Tetragonal CrFe2Co2Ni7 from first principles

CrFe2Co2Ni7 was built from MnFe2Co2Ni7 (P-4m2; itself made from Ni3Fe by substitution) by replacing Mn by Cr.

The geometry is from PBEsol (GPAW, 650 eV cutoff) under symmetry constraints. Single-point runs followed with MS2 (VASP). Values from the machine-learned potential MACE-MPA-0 follow a separate relaxation.

Computing times, on virtual CPUs of a shared server
Method | k-points | One run
PBEsol (GPAW) | 9×9×3 | 7.5 min on 8 CPUs
MS2 (VASP) | 9×9×3 | not given
MACE-MPA-0 | n/a | under 1 s on 1 CPU
One run is the wall time to compute the 12-atom cell from scratch, at fixed geometry with those k-points, plus any analysis of its bands, orbitals and charges, which differs between methods.

The density of states is a broadened average over interpolated bands, and can be 20% or more from the value at the Fermi level itself. The spins were started parallel, and another order may lie lower.

The crystal is tetragonal (P-4m2). Its primitive cell in POSCAR format:
CrFe2Co2Ni7
1.0
3.5004 0 0
0 3.5004 0
0 0 10.3952
Cr Fe Co Ni
1 2 2 7
Direct
0 0 0.5
0 0 0.8318
0 0 0.1682
0 0.5 0.3361
0.5 0 0.6639
0 0.5 0.9998
0.5 0.5 0.8321
0.5 0 0.0002
0.5 0.5 0.1679
0.5 0 0.3349
0 0.5 0.6651
0.5 0.5 0.5

At 0 K, MACE-MPA-0 finds no imaginary vibration in a supercell of 48 atoms.

Formation energy (eV/atom): MACE-MPA-0 gives −0.030
Spin moment per atom (μB): PBEsol gives 1.04, MS2 gives 1.23
Volume per atom (Å³): PBEsol gives 10.61, MACE-MPA-0 gives 11.18
Bulk modulus (GPa): MACE-MPA-0 gives 204
Density of states within 0.4 eV of E_F (states/eV per atom): PBEsol gives 1.02, MS2 gives 0.54

It has no band gap in PBEsol, and the states at the Fermi level are mainly Ni d and Co d. Local-orbital PBE in the program CP2K has no result, as it didn't converge within the allowed steps.